Relaxed structures: MoO3

Hydrostatic pressure was applied to MoO3. The atoms and the lattice relaxed at each pressure.

MoO3 (P21/c), relaxed in r2SCAN (VASP):
{"group": "P2_1/c", "cell": {"a": 7.206, "b": 7.622, "c": 10.533, "beta": 132.1}, "sites": [["Mo", "4e", 0.0387, 0.5424, 0.7866], ["Mo", "4e", 0.4601, 0.0343, 0.2091], ["O", "4e", 0.0237, 0.7389, 0.2308], ["O", "4e", 0.2064, 0.5127, 0.497], ["O", "4e", 0.2137, 0.5514, 0.0044], ["O", "4e", 0.2848, 0.0356, 0.7843], ["O", "4e", 0.2868, 0.0359, 0.2885], ["O", "4e", 0.4917, 0.239, 0.7088]]}

MoO3 (P21/c), at 1.5 GPa, relaxed in r2SCAN (VASP):
{"group": "P2_1/c", "cell": {"a": 7.35, "b": 7.356, "c": 10.387, "beta": 133.14}, "sites": [["Mo", "4e", 0.0589, 0.5269, 0.7862], ["Mo", "4e", 0.4803, 0.0166, 0.2085], ["O", "4e", 0.0233, 0.7442, 0.2185], ["O", "4e", 0.2026, 0.5376, 0.4964], ["O", "4e", 0.211, 0.5516, 0.0064], ["O", "4e", 0.2917, 0.0448, 0.7966], ["O", "4e", 0.3009, 0.0446, 0.2989], ["O", "4e", 0.4859, 0.2431, 0.698]]}

MoO3 (P21/c), at 1.5 GPa, relaxed in PBEsol (VASP):
{"group": "P2_1/c", "cell": {"a": 7.37, "b": 7.359, "c": 10.429, "beta": 133.4}, "sites": [["Mo", "4e", 0.0572, 0.5244, 0.7844], ["Mo", "4e", 0.4833, 0.0161, 0.2111], ["O", "4e", 0.024, 0.7436, 0.223], ["O", "4e", 0.2059, 0.5319, 0.4948], ["O", "4e", 0.2169, 0.5442, 0.0071], ["O", "4e", 0.2864, 0.0434, 0.7918], ["O", "4e", 0.2967, 0.043, 0.2934], ["O", "4e", 0.4937, 0.2427, 0.7055]]}

MoO3 (P21/c), at 3 GPa, relaxed in r2SCAN (VASP):
{"group": "P2_1/c", "cell": {"a": 7.275, "b": 7.287, "c": 10.239, "beta": 132.9}, "sites": [["Mo", "4e", 0.0592, 0.5268, 0.787], ["Mo", "4e", 0.4785, 0.0157, 0.2073], ["O", "4e", 0.026, 0.744, 0.2146], ["O", "4e", 0.1965, 0.543, 0.4962], ["O", "4e", 0.2062, 0.5577, 0.0078], ["O", "4e", 0.2959, 0.0493, 0.802], ["O", "4e", 0.3066, 0.0496, 0.3047], ["O", "4e", 0.4812, 0.242, 0.6908]]}

MoO3 (P21/c), at 3 GPa, relaxed in PBEsol (VASP):
{"group": "P2_1/c", "cell": {"a": 7.294, "b": 7.266, "c": 10.25, "beta": 133.15}, "sites": [["Mo", "4e", 0.0581, 0.5237, 0.7853], ["Mo", "4e", 0.4817, 0.014, 0.2096], ["O", "4e", 0.0255, 0.7438, 0.216], ["O", "4e", 0.1983, 0.5413, 0.4948], ["O", "4e", 0.2103, 0.5535, 0.0086], ["O", "4e", 0.2922, 0.0491, 0.7992], ["O", "4e", 0.3047, 0.0492, 0.3014], ["O", "4e", 0.4858, 0.2418, 0.6948]]}

MoO3 (P21/c), at 4.5 GPa, relaxed in r2SCAN (VASP):
{"group": "P2_1/c", "cell": {"a": 7.216, "b": 7.235, "c": 10.119, "beta": 132.73}, "sites": [["Mo", "4e", 0.0592, 0.5268, 0.7875], ["Mo", "4e", 0.4773, 0.0154, 0.2065], ["O", "4e", 0.0283, 0.7438, 0.2119], ["O", "4e", 0.1921, 0.5468, 0.4961], ["O", "4e", 0.2029, 0.5621, 0.0091], ["O", "4e", 0.2987, 0.0525, 0.8058], ["O", "4e", 0.3106, 0.0533, 0.3089], ["O", "4e", 0.4774, 0.241, 0.6854]]}

MoO3 (P21/c), at 4.5 GPa, relaxed in PBEsol (VASP):
{"group": "P2_1/c", "cell": {"a": 7.222, "b": 7.203, "c": 10.11, "beta": 132.92}, "sites": [["Mo", "4e", 0.0583, 0.5236, 0.7861], ["Mo", "4e", 0.4799, 0.0133, 0.2084], ["O", "4e", 0.028, 0.7436, 0.2126], ["O", "4e", 0.1924, 0.5463, 0.4948], ["O", "4e", 0.2055, 0.5593, 0.0099], ["O", "4e", 0.2964, 0.053, 0.8045], ["O", "4e", 0.3103, 0.0537, 0.3071], ["O", "4e", 0.4808, 0.2407, 0.688]]}
